Computed properties of Li2HgGeS2Se2 (C2)

This crystal was built from Cu2HgGeS2Se2 (C2) by replacing Cu by Li.

How was it computed?
r2SCAN: meta-GGA DFT, gave the structure
HSE06: hybrid DFT, relaxed for itself
PBEsol: plane-wave DFT, relaxed for itself

Computing times, on virtual CPUs of a shared AMD EPYC server
Method | k-points | One run
r2SCAN | 5×5×5 | 93 s on 1 CPU
PBEsol | 5×5×5 | 56 s on 1 CPU
HSE06 | 3×3×3 | 73 s on 1 CPU
One run is the wall time to compute the 8-atom cell from scratch, at fixed geometry with those k-points, plus any analysis of its bands, orbitals and charges, which differs between methods. Semilocal runs correct the energies, forces and stresses of HSE06 for a coarse k-mesh, and a single run's time leaves them out.

Spin-orbit coupling is left out of the properties listed below, though the crystal holds Hg. The formation energy's elemental references include the S8 molecule. The HSE06 k-mesh is coarse, which can put its gap about 0.1 eV off.

Where are the atoms?
{"space_group": "C2 (No. 5)", "abc_angstrom": [12.595, 5.694, 5.683], "angles": [90, 116.18, 90], "sites": [["S", "4c", 0.1203, 0.2284, 0.3934], ["Li", "4c", 0.2502, 0.4967, 0.7225], ["Ge", "2b", 0, 0.0146, 0.5], ["Se", "4c", 0.3684, 0.2806, 0.1481], ["Hg", "2a", 0, 0.5051, 0]]}

What is known of its stability?
At 0 K, r2SCAN finds no imaginary vibration at the zone centre.

What does the calculation predict?
Property | r2SCAN | HSE06 | PBEsol
Band gap (eV) | 1.71 | 2.30 | 1.30
Formation energy (eV/atom) | −0.815 | −0.799 | −0.700
Volume per atom (Å³) | 22.86 | 22.87 | 22.38
Bulk modulus (GPa) | n/a | n/a | 40
Harmonic-mean electron mass (m_e) | 0.195 | 0.199 | 0.169
Harmonic-mean hole mass (m_e) | n/a | 0.50 | 0.43

In r2SCAN the gap is direct; the valence edge is mainly Se p and S p.